Crystal record: VNb2TaSi4 (Pmm2)

VNb2TaSi4 was modelled from TiNb2TaSi4 (Pmm2; itself made from TiSi by substitution) by replacing Ti by V.

VASP relaxed the cell in PBE, with PBE PAW potentials (Si, V_sv, Nb_sv, Ta_pv), a 500 eV cutoff, Gaussian smearing of 0.1 eV. A copy was also relaxed with the machine-learned potential PET-MAD-S 1.6.

Computing times, on virtual CPUs of a shared server
Method | k-points | One run
PBE (VASP) | 10×5×8 | 5.6 min on 1 CPU
PET-MAD-S 1.6 | n/a | under 1 s on 1 CPU
One run is the wall time to compute the 8-atom cell from scratch, at fixed geometry with those k-points, plus any analysis of its bands, orbitals and charges, which differs between methods.

The density of states is a broadened average over interpolated bands, and can be 20% or more from the value at the Fermi level itself. The k-mesh alone can make changes of about 3% in the density of states, so its trend here is hardly resolved.

The crystal is orthorhombic (Pmm2). Its primitive cell in POSCAR format:
VNb2TaSi4
1.0
3.2208 0 0
0 7.9448 0
0 0 4.8121
Si V Nb Ta
4 1 2 1
Direct
0 0.7476 0.6305
0 0.2524 0.6305
0.5 0.2595 0.1022
0.5 0.7405 0.1022
0 0.5 0.9848
0.5 0 0.4833
0 0 0.989
0.5 0.5 0.4834

At 0 K, PET-MAD-S 1.6 finds it unstable, with imaginary vibration at the zone centre (down to 55i cm⁻¹).

Property | Method and value
Formation energy (eV/atom) | PBE gives −0.318, PET-MAD-S 1.6 gives −0.290
Volume per atom (Å³) | PBE gives 15.39, PET-MAD-S 1.6 gives 15.29
Density of states at E_F (states/eV per atom) | PBE gives 0.44

It has no band gap in PBE, and the states at the Fermi level are mainly V d and Nb d.